Crystal record: ZrNbSe4 (P-3m1)

This crystal was modelled from ZrSnSe4 (P-3m1; itself made from SnSe2 by substitution) by replacing Sn by Nb.

The geometry is from PBE+D3(BJ) (VASP, 450 eV cutoff) under symmetry constraints.

Computing times, on virtual CPUs of a shared server
Method | k-points | One run
PBE+D3(BJ) (VASP) | 10×10×2 | 4.9 min on 2 CPUs
One run is the wall time to compute the 12-atom cell from scratch, at fixed geometry with those k-points, plus any analysis of its bands, orbitals and charges, which differs between methods.

The density of states is a broadened average over interpolated bands, and can be 20% or more from the value at the Fermi level itself.

The crystal is trigonal (P-3m1). Its primitive cell in fractional coordinates:
a, b, c = 3.579, 3.579, 24.159 Å; α, β, γ = 90°, 90°, 120°
Se 0.3333 0.6667 0.8098
Se 0.6667 0.3333 0.6962
Se 0.3333 0.6667 0.0566
Se 0.6667 0.3333 0.9434
Se 0.3333 0.6667 0.3038
Se 0.6667 0.3333 0.1902
Se 0.3333 0.6667 0.5576
Se 0.6667 0.3333 0.4424
Zr 0 0 0.6267
Zr 0 0 0.3733
Nb 0 0 0.8766
Nb 0 0 0.1234

Property | PBE+D3(BJ)
Formation energy (eV/atom) | −1.051
Volume per atom (Å³) | 22.34
Density of states within 0.4 eV of E_F (states/eV per atom) | 0.41

It has no band gap in PBE+D3(BJ), and the states at the Fermi level are mainly Nb d and Se p.